Computed properties of GdLiAl3 (I4mm)

This crystal was modelled from GdCuAl3 (I4mm) by replacing Cu by Li.

VASP relaxed the cell in PBEsol, with PBE PAW potentials (Li_sv, Al, Gd), a 520 eV cutoff, Gaussian smearing of 0.1 eV. A copy was also relaxed with the machine-learned potential MACE-MPA-0.

Computing times, on virtual CPUs of a shared server
Method | k-points | One run
PBEsol (VASP) | 9×9×9 | 2.1 min on 6 CPUs
MACE-MPA-0 | n/a | under 1 s on 1 CPU
One run is the wall time to compute the 5-atom cell from scratch, at fixed geometry with those k-points, plus any analysis of its bands, orbitals and charges, which differs between methods.

The density of states is a broadened average over interpolated bands, and can be 20% or more from the value at the Fermi level itself. The orbitals' densities at the program's own Fermi level add up to more than the PBEsol density of states. Two such values in three are over 10% too low, and some by half. PBEsol: Without U the 4f levels lie too near the Fermi level. The spins were started parallel, and another order may lie lower.

Property | Method and value
Formation energy (eV/atom) | PBEsol gives −0.280, MACE-MPA-0 gives −0.272
Spin moment per atom (μB) | PBEsol gives 1.41
Volume per atom (Å³) | PBEsol gives 18.93, MACE-MPA-0 gives 19.36
Bulk modulus (GPa) | MACE-MPA-0 gives 63
Density of states at E_F (states/eV per atom) | PBEsol gives 0.25

It has no band gap in PBEsol, and the states at the Fermi level are mainly Gd f, Gd d and Al p.

At 0 K, MACE-MPA-0 finds no imaginary vibration in a supercell of 40 atoms.

The crystal is tetragonal (I4mm). Its primitive cell in JSON:
{"lattice_angstrom": [[0.0, -4.114, 0.0], [-4.114, 0.0, 0.0], [2.057, -2.057, -5.5936]], "species": ["Al", "Al", "Al", "Li", "Gd"], "fractional": [[0.4048, 0.5952, 0.1904], [0.2549, 0.2451, 0.4903], [0.7549, 0.7451, 0.4903], [0.6217, 0.3783, 0.7566], [0.9998, 0.0003, 0.0005]]}